Na2SiS3 (C2/m)

Na2SiS3 was built from Cs2SiS3 (C2/m) by replacing Cs by Na.

The geometry is from HSE06 (VASP, 450 eV cutoff) under symmetry constraints. Values from r2SCAN (VASP), the machine-learned potential PET-MAD-S 1.6 and PBEsol (VASP) follow a separate relaxation.

Computing times, on virtual CPUs of a shared Intel Xeon server
Method | k-points | One run
HSE06 (VASP) | 3×3×2 | 6.6 min on 4 CPUs
PBEsol (VASP) | 4×4×3 | 2.3 min on 1 CPU
r2SCAN (VASP) | 4×4×3 | 4.6 min on 1 CPU
HSE12s (VASP) | 2×2×2 | 1.8 min on 4 CPUs
HSE06+BSE (VASP) | 4×4×3 | 15 min on 16 CPUs
PET-MAD-S 1.6 | n/a | under 1 s on 1 CPU
One run is the wall time to compute the 12-atom cell from scratch, at fixed geometry with those k-points, plus any analysis of its bands, orbitals and charges, which differs between methods. Semilocal runs correct the energies, forces and stresses of HSE06 (VASP) for a coarse k-mesh, and a single run's time leaves them out. The time of a method with +BSE in its name includes its semilocal bands and screening, but not the run whose gap it borrows.

A machine-learned potential finds that this structure, once disturbed, distorts and gains at least 20 meV per atom. The formation energy's elemental references include the S8 molecule. The HSE06 k-mesh is coarse, which can put its gap about 0.05 eV off.

Monoclinic, C2/m (No. 12), with a = 12.340 Å, b = 6.405 Å, c = 8.549 Å, β = 125.8°
Si 4i (0.6281, 0, 0.189)
S 4g (0, 0.249, 0), 4i (0.1930, 0, 0.784), 4i (0.3683, 0, 0.566)
Na 4i (0.0872, 0, 0.382), 4i (0.3398, 0, 0.199)

Property | HSE06 | r2SCAN | PET-MAD-S 1.6 | PBEsol
Band gap (eV) | 3.43 | 2.76 | n/a | 2.23
Formation energy (eV/atom) | −1.075 | −1.165 | −1.188 | −1.001
Volume per atom (Å³) | 22.83 | 22.41 | 22.41 | 22.18
Harmonic-mean electron mass (m_e) | n/a | 0.718 | n/a | 0.716
Long-wavelength refractive index | n/a | n/a | n/a | 2.02
Highest TO phonon at Γ (cm⁻¹) | n/a | n/a | 585 | 578

In HSE06 the gap is indirect. Excitons were added by the Bethe-Salpeter equation (HSE06+BSE, in VASP), on r2SCAN bands moved rigidly to the gap of HSE06. In tests, such excitons' binding energies lay 10 to 90% above those of published calculations. The ions are held still. In a polar crystal their screening weakens the real binding, at times severalfold if it is well under 1 eV. The equation's k-mesh and limited bands can put its refractive index 5% off, or 10% near the absorption edge. HSE06's gap is often 1 to 3 eV too narrow in a wide-gap crystal, and about 1 eV in a thin film, which puts the excitons too low by as much, and an index up to 15% too high. In HSE06+BSE, the lowest direct exciton's binding energy is 0.95 eV and the mean refractive index at 589 nm is 2.17. The binding energy counts from the smallest direct gap, and that exciton is dark or weak.

At 0 K, PBEsol finds it unstable against strain.